Relaxed structures: LaSO

In LaSO, every S atom was replaced by Se or Te. Each began in the structure of LaSO, and the atoms and the lattice relaxed within its symmetry.

LaSO (Cmce), relaxed in vdW-DF (SIESTA):
{"group": "Cmce", "cell": {"a": 13.528, "b": 6.057, "c": 6.052}, "sites": [["La", "8d", 0.1614, 0, 0.5], ["O", "8e", 0.25, 0.2448, 0.25], ["S", "8f", 0, 0.1266, 0.8731]]}

LaSeO (Cmce), relaxed in r2SCAN (VASP):
{"group": "Cmce", "cell": {"a": 13.602, "b": 6.084, "c": 6.078}, "sites": [["La", "8d", 0.1666, 0, 0.5], ["O", "8e", 0.25, 0.2432, 0.25], ["Se", "8f", 0, 0.1386, 0.861]]}

LaSeO (Cmce), relaxed in vdW-DF (SIESTA):
{"group": "Cmce", "cell": {"a": 13.914, "b": 6.219, "c": 6.209}, "sites": [["La", "8d", 0.1673, 0, 0.5], ["O", "8e", 0.25, 0.2432, 0.25], ["Se", "8f", 0, 0.1417, 0.8576]]}

LaTeO (Cmce), relaxed in r2SCAN (VASP):
{"group": "Cmce", "cell": {"a": 14.117, "b": 6.357, "c": 6.349}, "sites": [["La", "8d", 0.176, 0, 0.5], ["O", "8e", 0.25, 0.2394, 0.25], ["Te", "8f", 0, 0.1551, 0.8442]]}

LaTeO (Cmce), relaxed in PBEsol (VASP):
{"group": "Cmce", "cell": {"a": 14.024, "b": 6.258, "c": 6.26}, "sites": [["La", "8d", 0.1754, 0, 0.5], ["O", "8e", 0.25, 0.2421, 0.75], ["Te", "8f", 0, 0.1598, 0.1594]]}

LaSeO (Cmce), held on the lattice of LaSO, relaxed in r2SCAN (VASP):
{"group": "Cmce", "cell": {"a": 13.255, "b": 5.944, "c": 5.939}, "sites": [["La", "8d", 0.1646, 0, 0.5], ["O", "8e", 0.25, 0.2444, 0.25], ["Se", "8f", 0, 0.1402, 0.8594]]}

LaSeO (Cmce), held on the lattice of LaSO, relaxed in PBEsol (VASP):
{"group": "Cmce", "cell": {"a": 13.147, "b": 5.868, "c": 5.863}, "sites": [["La", "8d", 0.1641, 0, 0.5], ["O", "8e", 0.25, 0.2455, 0.25], ["Se", "8f", 0, 0.1435, 0.8562]]}
